Crystal record: Ti4WPd3 (P4/mmm)

Ti4WPd3 was derived from Ti4VPd3 (P4/mmm) by replacing V by W.

We optimised the atoms and lattice with plane-wave r2SCAN in our DFT code, keeping the symmetry. For comparison we relaxed it with the hybrid HSE06 (our DFT code) and PBEsol (our DFT code).

Computing times, on virtual CPUs of a shared AMD EPYC server
Method | k-points | One run
r2SCAN (our DFT code) | 12×12×3 | 49 s on 1 CPU
r2SCAN (GPAW) | 12×12×3 | not given
PBEsol (our DFT code) | 12×12×3 | 29 s on 1 CPU
r2SCAN-L (VASP) | 12×12×3 | not given
r2SCAN+SOC (our DFT code) | 12×12×3 | 56 s on 2 CPUs
HSE06 (our DFT code) | 10×10×3 | 40 s on 6 CPUs
HISS (our DFT code) | 10×10×3 | 37 s on 6 CPUs
One run is the wall time to compute the 8-atom cell from scratch, at fixed geometry with those k-points, plus any analysis of its bands, orbitals and charges, which differs between methods.

The cell's proportions changed by 34% as it relaxed. A machine-learned potential finds that this structure, once disturbed, distorts and gains at least 7 meV per atom. HSE06 tends to make a metal's bands too wide and its moments too large, so a GGA is often nearer to measurement. The density of states is a broadened average over interpolated bands, and can be 20% or more from the value at the Fermi level itself. The k-mesh alone can make changes of about 3% in the density of states, so its trend here is hardly resolved.

The crystal is tetragonal (P4/mmm). Its primitive cell in fractional coordinates:
a, b, c = 3.241, 3.241, 11.942 Å; α, β, γ = 90°, 90°, 90°
Ti 0 0 0.1225
Ti 0 0 0.8775
Ti 0 0 0.3779
Ti 0 0 0.6221
W 0.5 0.5 0
Pd 0.5 0.5 0.5
Pd 0.5 0.5 0.2584
Pd 0.5 0.5 0.7416

Property | Method and value
Formation energy (eV/atom) | r2SCAN gives −0.406, HSE06 gives −0.437, PBEsol gives −0.419
Volume per atom (Å³) | r2SCAN gives 15.68, HSE06 gives 15.63, PBEsol gives 15.33
Bulk modulus (GPa) | PBEsol gives 179
Density of states at E_F (states/eV per atom) | r2SCAN gives 1.11, HSE06 gives 0.75, PBEsol gives 1.20
Shear modulus (GPa) | PBEsol gives 42
Debye temperature from elasticity (K) | PBEsol gives 288

It has no band gap in r2SCAN, and the states at the Fermi level are mainly Ti d. It has none in HSE06 or HISS either.

At 0 K, PBEsol finds no imaginary vibration at the zone centre, though the machine-learned potential PET-MAD-S 1.6 finds it unstable, with imaginary vibration in a supercell of 32 atoms (down to 92i cm⁻¹).